Relaxed structures: BaScO3

In BaScO3, one Sc atom in 8 was replaced by In or Bi. All runs used one cell of 40 atoms, in which the atoms and the lattice relaxed.

BaScO3 (Pm-3m), relaxed in r2SCAN:
{"group": "Pm-3m", "cell": {"a": 4.175}, "sites": [["Ba", "1a", 0, 0, 0], ["O", "3c", 0, 0.5, 0.5], ["Sc", "1b", 0.5, 0.5, 0.5]]}

BaScO3 (Pm-3m), relaxed in PBEsol:
{"group": "Pm-3m", "cell": {"a": 4.144}, "sites": [["Ba", "1a", 0, 0, 0], ["O", "3c", 0, 0.5, 0.5], ["Sc", "1b", 0.5, 0.5, 0.5]]}

BaScO3 (Pm-3m), relaxed in HSE06:
{"group": "Pm-3m", "cell": {"a": 4.173}, "sites": [["Ba", "1a", 0, 0, 0], ["O", "3c", 0, 0.5, 0.5], ["Sc", "1b", 0.5, 0.5, 0.5]]}

BaScO3 (Pm-3m), relaxed in HISS:
{"group": "Pm-3m", "cell": {"a": 4.161}, "sites": [["Ba", "1a", 0, 0, 0], ["O", "3c", 0, 0.5, 0.5], ["Sc", "1b", 0.5, 0.5, 0.5]]}

In substituting for Sc in BaScO3 (Pm-3m), 1 in 8, relaxed in r2SCAN:
{"group": "Pm-3m", "cell": {"a": 8.363}, "sites": [["Ba", "8g", 0.2503, 0.2503, 0.2503], ["In", "1a", 0, 0, 0], ["O", "6e", 0, 0, 0.2538], ["O", "6f", 0.2502, 0.5, 0.5], ["O", "12h", 0, 0.2504, 0.5], ["Sc", "1b", 0.5, 0.5, 0.5], ["Sc", "3c", 0, 0.5, 0.5], ["Sc", "3d", 0, 0, 0.5]]}

In substituting for Sc in BaScO3 (Pm-3m), 1 in 8, relaxed in PBEsol:
{"group": "Pm-3m", "cell": {"a": 8.302}, "sites": [["Ba", "8g", 0.2505, 0.2505, 0.2505], ["In", "1a", 0, 0, 0], ["O", "6e", 0, 0, 0.2544], ["O", "6f", 0.2502, 0.5, 0.5], ["O", "12h", 0, 0.2505, 0.5], ["Sc", "1b", 0.5, 0.5, 0.5], ["Sc", "3c", 0, 0.5, 0.5], ["Sc", "3d", 0, 0, 0.5]]}

In substituting for Sc in BaScO3 (Pm-3m), 1 in 8, relaxed in HSE06:
{"group": "Pm-3m", "cell": {"a": 8.358}, "sites": [["Ba", "8g", 0.2505, 0.2505, 0.2505], ["In", "1a", 0, 0, 0], ["O", "6e", 0, 0, 0.2542], ["O", "6f", 0.2505, 0.5, 0.5], ["O", "12h", 0, 0.251, 0.5], ["Sc", "1b", 0.5, 0.5, 0.5], ["Sc", "3c", 0, 0.5, 0.5], ["Sc", "3d", 0, 0, 0.5]]}

Bi substituting for Sc in BaScO3 (Pm-3m), 1 in 8, relaxed in r2SCAN:
{"group": "Pm-3m", "cell": {"a": 8.362}, "sites": [["Ba", "8g", 0.2531, 0.2531, 0.2531], ["Bi", "1a", 0, 0, 0], ["O", "6e", 0, 0, 0.2488], ["O", "6f", 0.25, 0.5, 0.5], ["O", "12h", 0, 0.2495, 0.5], ["Sc", "1b", 0.5, 0.5, 0.5], ["Sc", "3c", 0, 0.5, 0.5], ["Sc", "3d", 0, 0, 0.5]]}

Bi substituting for Sc in BaScO3 (Pm-3m), 1 in 8, relaxed in PBEsol:
{"group": "Pm-3m", "cell": {"a": 8.305}, "sites": [["Ba", "8g", 0.2535, 0.2535, 0.2535], ["Bi", "1a", 0, 0, 0], ["O", "6e", 0, 0, 0.2502], ["O", "6f", 0.2501, 0.5, 0.5], ["O", "12h", 0, 0.2496, 0.5], ["Sc", "1b", 0.5, 0.5, 0.5], ["Sc", "3c", 0, 0.5, 0.5], ["Sc", "3d", 0, 0, 0.5]]}

Bi substituting for Sc in BaScO3 (Pm-3m), 1 in 8, relaxed in HSE06:
{"group": "Pm-3m", "cell": {"a": 8.354}, "sites": [["Ba", "8g", 0.2494, 0.2494, 0.2494], ["Bi", "1a", 0, 0, 0], ["O", "6e", 0, 0, 0.2475], ["O", "6f", 0.2481, 0.5, 0.5], ["O", "12h", 0, 0.2478, 0.5], ["Sc", "1b", 0.5, 0.5, 0.5], ["Sc", "3c", 0, 0.5, 0.5], ["Sc", "3d", 0, 0, 0.5]]}

Bi substituting for Sc in BaScO3 (Pm-3m), 1 in 8, relaxed in HISS:
{"group": "Pm-3m", "cell": {"a": 8.325}, "sites": [["Ba", "8g", 0.2485, 0.2485, 0.2485], ["Bi", "1a", 0, 0, 0], ["O", "6e", 0, 0, 0.2468], ["O", "6f", 0.2474, 0.5, 0.5], ["O", "12h", 0, 0.2474, 0.5], ["Sc", "1b", 0.5, 0.5, 0.5], ["Sc", "3c", 0, 0.5, 0.5], ["Sc", "3d", 0, 0, 0.5]]}
